Relaxed structures: Sr2MnZnO2S2

In Sr2MnZnO2S2, one Zn atom in 4 was replaced by Ga or Hg. All runs used one cell of 32 atoms, in which the atoms and the lattice relaxed.

Sr2MnZnO2S2 (Cm), spin-polarized, relaxed in HSE06:
{"group": "Cm", "cell": {"a": 6.817, "b": 3.941, "c": 11.737, "beta": 90.05}, "sites": [["Mn", "2a", 0.1651, 0.5, 0.2722], ["O", "2a", 0.1665, 0.5, 0.4372], ["O", "2a", 0.1669, 0.5, 0.9328], ["S", "2a", 0.0002, 0, 0.698], ["S", "2a", 0.3339, 0, 0.1919], ["Sr", "2a", 0.0006, 0, 0.0001], ["Sr", "2a", 0.3332, 0, 0.506], ["Zn", "2a", 0.1669, 0.5, 0.7723]]}

Sr2MnZnO2S2 (Cm), spin-polarized, relaxed in HISS:
{"group": "Cm", "cell": {"a": 6.795, "b": 3.928, "c": 11.737, "beta": 90.04}, "sites": [["Mn", "2a", 0.3346, 0, 0.7275], ["O", "2a", 0.3331, 0, 0.0684], ["O", "2a", 0.3335, 0, 0.5622], ["S", "2a", 0.1661, 0.5, 0.8097], ["S", "2a", 0.4998, 0.5, 0.3012], ["Sr", "2a", 0.1668, 0.5, 0.4923], ["Sr", "2a", 0.4995, 0.5, 0.0004], ["Zn", "2a", 0.3332, 0, 0.2278]]}

Ga substituting for Zn in Sr2MnZnO2S2 (Cm), 1 in 4, spin-polarized, relaxed in r2SCAN:
32
Lattice="-3.9796 -6.9 -0.0046 -3.9796 6.9 0.0046 -3.9796 -0.0079 -11.4571" pbc="T T T"
Sr -9.949 -3.441 -11.455
O -7.957 -2.301 -10.743
O -9.949 1.141 -10.734
O -7.962 4.599 -10.738
O -5.969 1.15 -10.562
Zn -7.973 -2.291 -8.858
Zn -9.949 1.12 -8.851
Zn -7.945 4.609 -8.854
Ga -5.969 1.162 -8.717
S -5.969 -3.459 -8.051
S -8.047 -0.066 -8.011
S -3.892 -0.066 -8.011
S -5.969 3.576 -8.011
Sr -5.969 -1.155 -5.791
Sr -7.955 2.295 -5.802
Sr -3.983 2.295 -5.802
Sr -5.969 5.745 -5.726
O -5.969 -5.734 -5.023
O -7.943 -2.32 -5.009
O -3.996 -2.32 -5.009
O -5.969 1.144 -5.011
Mn -3.989 -2.33 -3.091
Mn -5.969 1.131 -3.092
Mn -1.99 1.144 -3.101
Mn -3.971 4.57 -3.086
S -1.99 -1.136 -2.253
S -3.984 -4.6 -2.227
S -5.969 -1.142 -2.233
S -3.975 2.3 -2.223
Sr -7.954 0.001 0
Sr -3.985 0.001 0
Sr -5.969 3.451 -0.004

Ga substituting for Zn in Sr2MnZnO2S2 (Cm), 1 in 4, spin-polarized, relaxed in PBEsol:
32
Lattice="-3.9264 -6.7978 -0.0053 -3.9264 6.7978 0.0053 -3.9264 -0.0092 -11.291" pbc="T T T"
O -7.855 -2.266 -10.602
O -9.816 1.128 -10.597
O -7.851 4.532 -10.597
O -5.89 1.133 -10.463
Zn -7.85 -2.271 -8.722
Zn -9.816 1.133 -8.717
Zn -7.856 4.527 -8.716
Ga -5.89 1.133 -8.629
S -5.89 -3.403 -7.886
S -7.899 -0.031 -7.877
S -3.881 -0.031 -7.877
S -5.89 3.451 -7.875
Sr -5.89 -1.143 -5.632
Sr -7.857 2.264 -5.63
Sr -3.922 2.264 -5.63
Sr -5.89 5.66 -5.588
O -5.89 -5.661 -4.909
O -7.846 -2.275 -4.907
O -3.933 -2.275 -4.907
O -5.89 1.128 -4.919
Mn -3.927 -2.304 -3.012
Mn -5.89 1.098 -3.023
Mn -1.963 1.102 -3.009
Mn -3.926 4.494 -3.006
S -3.927 -4.526 -2.265
S -5.89 -1.123 -2.266
S -1.963 -1.121 -2.268
S -3.926 2.271 -2.26
Sr -5.89 -3.375 -0.08
Sr -7.84 0.002 -0.075
Sr -3.939 0.002 -0.075
Sr -5.89 3.406 -0.071

Ga substituting for Zn in Sr2MnZnO2S2 (Cm), 1 in 4, spin-polarized, relaxed in r2SCAN+rVV10:
32
Lattice="-3.9661 -6.8779 -0.0041 -3.9661 6.8779 0.0041 -3.9661 -0.0072 -11.369" pbc="T T T"
Sr -9.915 -3.431 -11.37
O -7.929 -2.293 -10.666
O -9.915 1.139 -10.658
O -7.936 4.585 -10.662
O -5.949 1.147 -10.483
Zn -7.943 -2.284 -8.786
Zn -9.915 1.119 -8.778
Zn -7.921 4.594 -8.782
Ga -5.949 1.161 -8.641
S -5.949 -3.447 -7.984
S -8.019 -0.065 -7.945
S -3.879 -0.065 -7.945
S -5.949 3.566 -7.946
Sr -5.949 -1.151 -5.751
Sr -7.927 2.287 -5.763
Sr -3.971 2.287 -5.763
Sr -5.949 5.727 -5.679
O -5.949 -5.714 -4.99
O -7.915 -2.314 -4.976
O -3.983 -2.314 -4.976
O -5.949 1.14 -4.977
Mn -3.976 -2.324 -3.062
Mn -5.949 1.126 -3.063
Mn -1.983 1.141 -3.073
Mn -3.956 4.554 -3.058
S -3.971 -4.585 -2.207
S -5.949 -1.138 -2.212
S -1.983 -1.131 -2.234
S -3.961 2.293 -2.202
Sr -7.928 0.001 -0.003
Sr -3.97 0.001 -0.003
Sr -5.949 3.439 -0.012

Hg substituting for Zn in Sr2MnZnO2S2 (Cm), 1 in 4, spin-polarized, relaxed in r2SCAN:
32
Lattice="-3.9648 -6.8583 -0.0037 -3.9648 6.8583 0.0037 -3.9648 -0.0063 -11.6541" pbc="T T T"
Sr -5.947 -3.431 -11.646
O -5.947 1.138 -11.096
O -7.933 -2.284 -10.883
O -9.912 1.135 -10.88
O -7.926 4.574 -10.879
Zn -7.942 -2.281 -9.001
Zn -9.912 1.126 -8.999
Zn -7.918 4.577 -8.998
Hg -5.947 1.138 -8.925
S -5.947 -3.432 -8.166
S -8.051 -0.072 -8.057
S -3.843 -0.072 -8.057
S -5.947 3.566 -8.058
Sr -5.947 -1.154 -5.885
Sr -7.936 2.283 -5.881
Sr -3.958 2.283 -5.881
Sr -5.947 5.714 -5.755
O -5.947 -5.689 -5.06
O -7.904 -2.306 -5.072
O -3.991 -2.306 -5.072
O -5.947 1.137 -5.102
Mn -3.977 -2.32 -3.152
Mn -5.947 1.131 -3.178
Mn -1.982 1.149 -3.133
Mn -3.952 4.538 -3.148
S -3.948 -4.566 -2.275
S -5.947 -1.13 -2.284
S -1.982 -1.142 -2.316
S -3.981 2.293 -2.272
Sr -5.947 -3.404 -0.053
Sr -7.911 -0.004 -0.061
Sr -3.983 -0.005 -0.061

Hg substituting for Zn in Sr2MnZnO2S2 (Cm), 1 in 4, spin-polarized, relaxed in PBEsol:
32
Lattice="-3.9237 -6.7826 -0.0068 -3.9237 6.7826 0.0068 -3.9237 -0.0117 -11.4415" pbc="T T T"
O -5.885 1.124 -10.912
O -7.85 -2.263 -10.711
O -9.809 1.122 -10.707
O -7.845 4.52 -10.704
Zn -7.855 -2.261 -8.83
Zn -9.809 1.116 -8.826
Zn -7.84 4.521 -8.823
Hg -5.885 1.123 -8.741
S -5.885 -3.396 -7.996
S -7.969 -0.075 -7.888
S -3.802 -0.075 -7.888
S -5.885 3.526 -7.886
Sr -5.885 -1.143 -5.743
Sr -7.852 2.255 -5.736
Sr -3.919 2.255 -5.736
Sr -5.885 5.649 -5.61
O -5.885 -5.627 -4.95
O -7.822 -2.282 -4.958
O -3.949 -2.282 -4.958
O -5.885 1.122 -4.986
Mn -3.935 -2.309 -3.071
Mn -5.885 1.099 -3.094
Mn -1.962 1.118 -3.053
Mn -3.913 4.473 -3.064
S -3.907 -4.514 -2.297
S -5.885 -1.115 -2.304
S -1.962 -1.124 -2.325
S -3.94 2.269 -2.29
Sr -5.885 -3.363 -0.087
Sr -7.829 0 -0.091
Sr -3.942 0 -0.091
Sr -5.885 3.4 -0.025

Hg substituting for Zn in Sr2MnZnO2S2 (Cm), 1 in 4, spin-polarized, relaxed in r2SCAN+rVV10:
32
Lattice="-3.9516 -6.8351 -0.0037 -3.9516 6.8351 0.0037 -3.9516 -0.0064 -11.5665" pbc="T T T"
Sr -5.927 -3.419 -11.566
O -5.927 1.134 -11.018
O -7.906 -2.277 -10.805
O -9.879 1.132 -10.803
O -7.9 4.558 -10.802
Zn -7.914 -2.275 -8.928
Zn -9.879 1.124 -8.926
Hg -5.927 1.134 -8.853
Zn -7.893 4.56 -8.924
S -5.927 -3.42 -8.099
S -8.025 -0.072 -7.991
S -3.83 -0.072 -7.991
S -5.927 3.554 -7.992
Sr -5.927 -1.15 -5.846
Sr -7.91 2.276 -5.842
Sr -3.945 2.276 -5.842
Sr -5.927 5.695 -5.71
O -5.927 1.134 -5.07
O -5.927 -5.668 -5.027
O -7.876 -2.298 -5.039
O -3.978 -2.298 -5.039
Mn -5.927 1.127 -3.152
Mn -3.965 -2.313 -3.124
Mn -1.976 1.146 -3.104
Mn -3.938 4.522 -3.12
S -3.935 -4.551 -2.255
S -5.927 -1.125 -2.265
S -1.976 -1.139 -2.296
S -3.969 2.284 -2.251
Sr -5.927 -3.391 -0.055
Sr -7.884 -0.005 -0.063
Sr -3.971 -0.005 -0.063

Hg substituting for Zn in Sr2MnZnO2S2 (Cm), 1 in 4, spin-polarized, relaxed in HSE06:
32
Lattice="-3.9624 -6.8541 -0.0024 -3.9624 6.8541 0.0024 -3.9624 -0.004 -11.7934" pbc="T T T"
Sr -5.944 -3.429 -11.774
O -5.944 1.138 -11.203
O -7.929 -2.282 -11.007
O -9.906 1.134 -11.005
O -7.921 4.572 -11.005
Zn -7.936 -2.28 -9.12
Zn -9.906 1.127 -9.119
Zn -7.914 4.575 -9.118
Hg -5.944 1.138 -9.042
S -5.944 -3.429 -8.26
S -8.036 -0.065 -8.156
S -3.851 -0.065 -8.156
S -5.944 3.553 -8.159
Sr -5.944 -1.152 -5.965
Sr -7.932 2.284 -5.961
Sr -3.956 2.284 -5.961
Sr -5.944 5.711 -5.854
O -5.944 1.139 -5.168
O -5.944 -5.687 -5.13
O -7.901 -2.301 -5.141
O -3.986 -2.301 -5.141
Mn -3.974 -2.31 -3.206
Mn -5.944 1.137 -3.229
Mn -1.981 1.154 -3.189
Mn -3.951 4.545 -3.204
S -3.948 -4.565 -2.271
S -5.944 -1.132 -2.278
S -1.981 -1.145 -2.311
S -3.977 2.289 -2.269
Sr -7.909 -0.005 -0.051
Sr -3.978 -0.005 -0.051
Sr -5.944 -3.406 -0.043

Hg substituting for Zn in Sr2MnZnO2S2 (Cm), 1 in 4, spin-polarized, relaxed in HISS:
32
Lattice="-3.9494 -6.8325 -0.0016 -3.9494 6.8325 0.0016 -3.9494 -0.0026 -11.7893" pbc="T T T"
Sr -5.924 -3.417 -11.764
O -5.924 1.135 -11.182
O -7.903 -2.275 -10.988
O -9.874 1.131 -10.986
O -7.895 4.558 -10.986
Zn -7.91 -2.271 -9.114
Zn -9.874 1.123 -9.113
Zn -7.887 4.561 -9.113
Hg -5.924 1.136 -9.037
S -5.924 -3.417 -8.265
S -8.007 -0.063 -8.166
S -3.841 -0.063 -8.166
S -5.924 3.54 -8.168
Sr -5.924 -1.148 -5.982
Sr -7.906 2.278 -5.979
Sr -3.942 2.278 -5.979
Sr -5.924 5.694 -5.878
O -5.924 1.136 -5.174
O -5.924 -5.669 -5.135
O -7.876 -2.292 -5.147
O -3.972 -2.292 -5.147
Mn -3.96 -2.299 -3.209
Mn -5.924 1.137 -3.232
Mn -1.975 1.152 -3.191
Mn -3.939 4.534 -3.207
S -3.935 -4.552 -2.251
S -5.924 -1.13 -2.259
S -1.975 -1.142 -2.29
S -3.964 2.281 -2.25
Sr -5.924 -3.397 -0.036
Sr -7.883 -0.006 -0.043
Sr -3.965 -0.006 -0.043
